Relaxed structures: In2AsSb

Hydrostatic pressure was applied to In2AsSb. The atoms and the lattice relaxed at each pressure.

In2AsSb (P-4m2), relaxed in PBE (VASP):
{"group": "P-4m2", "cell": {"a": 4.537, "c": 6.413}, "sites": [["As", "1a", 0, 0, 0], ["In", "2g", 0, 0.5, 0.7663], ["Sb", "1c", 0.5, 0.5, 0.5]]}

In2AsSb (P-4m2), relaxed in BLYP (Quantum ESPRESSO):
{"group": "P-4m2", "cell": {"a": 4.633, "c": 6.549}, "sites": [["As", "1a", 0, 0, 0], ["In", "2g", 0, 0.5, 0.7659], ["Sb", "1c", 0.5, 0.5, 0.5]]}

In2AsSb (P-4m2), relaxed in RPBE (SIESTA):
{"group": "P-4m2", "cell": {"a": 4.613, "c": 6.522}, "sites": [["As", "1a", 0, 0, 0], ["In", "2g", 0, 0.5, 0.7654], ["Sb", "1c", 0.5, 0.5, 0.5]]}

In2AsSb (P-4m2), at 1.5 GPa, relaxed in PBE (VASP):
{"group": "P-4m2", "cell": {"a": 4.488, "c": 6.342}, "sites": [["As", "1a", 0, 0, 0], ["In", "2g", 0, 0.5, 0.7666], ["Sb", "1c", 0.5, 0.5, 0.5]]}

In2AsSb (P-4m2), at 1.5 GPa, relaxed in RPBE (SIESTA):
{"group": "P-4m2", "cell": {"a": 4.556, "c": 6.441}, "sites": [["As", "1a", 0, 0, 0], ["In", "2g", 0, 0.5, 0.7658], ["Sb", "1c", 0.5, 0.5, 0.5]]}

In2AsSb (P-4m2), at 3 GPa, relaxed in PBE (VASP):
{"group": "P-4m2", "cell": {"a": 4.445, "c": 6.282}, "sites": [["As", "1a", 0, 0, 0], ["In", "2g", 0, 0.5, 0.7669], ["Sb", "1c", 0.5, 0.5, 0.5]]}

In2AsSb (P-4m2), at 3 GPa, relaxed in RPBE (SIESTA):
{"group": "P-4m2", "cell": {"a": 4.509, "c": 6.374}, "sites": [["As", "1a", 0, 0, 0], ["In", "2g", 0, 0.5, 0.766], ["Sb", "1c", 0.5, 0.5, 0.5]]}

In2AsSb (P-4m2), at 4.5 GPa, relaxed in PBE (VASP):
{"group": "P-4m2", "cell": {"a": 4.407, "c": 6.228}, "sites": [["As", "1a", 0, 0, 0], ["In", "2g", 0, 0.5, 0.7672], ["Sb", "1c", 0.5, 0.5, 0.5]]}

In2AsSb (P-4m2), at 4.5 GPa, relaxed in BLYP (Quantum ESPRESSO):
{"group": "P-4m2", "cell": {"a": 4.475, "c": 6.328}, "sites": [["As", "1a", 0, 0, 0], ["In", "2g", 0, 0.5, 0.7668], ["Sb", "1c", 0.5, 0.5, 0.5]]}

In2AsSb (P-4m2), at 4.5 GPa, relaxed in r2SCAN (VASP):
{"group": "P-4m2", "cell": {"a": 4.369, "c": 6.175}, "sites": [["As", "1a", 0, 0, 0], ["In", "2g", 0, 0.5, 0.7674], ["Sb", "1c", 0.5, 0.5, 0.5]]}

In2AsSb (P-4m2), at 4.5 GPa, relaxed in RPBE (SIESTA):
{"group": "P-4m2", "cell": {"a": 4.467, "c": 6.316}, "sites": [["As", "1a", 0, 0, 0], ["In", "2g", 0, 0.5, 0.7663], ["Sb", "1c", 0.5, 0.5, 0.5]]}
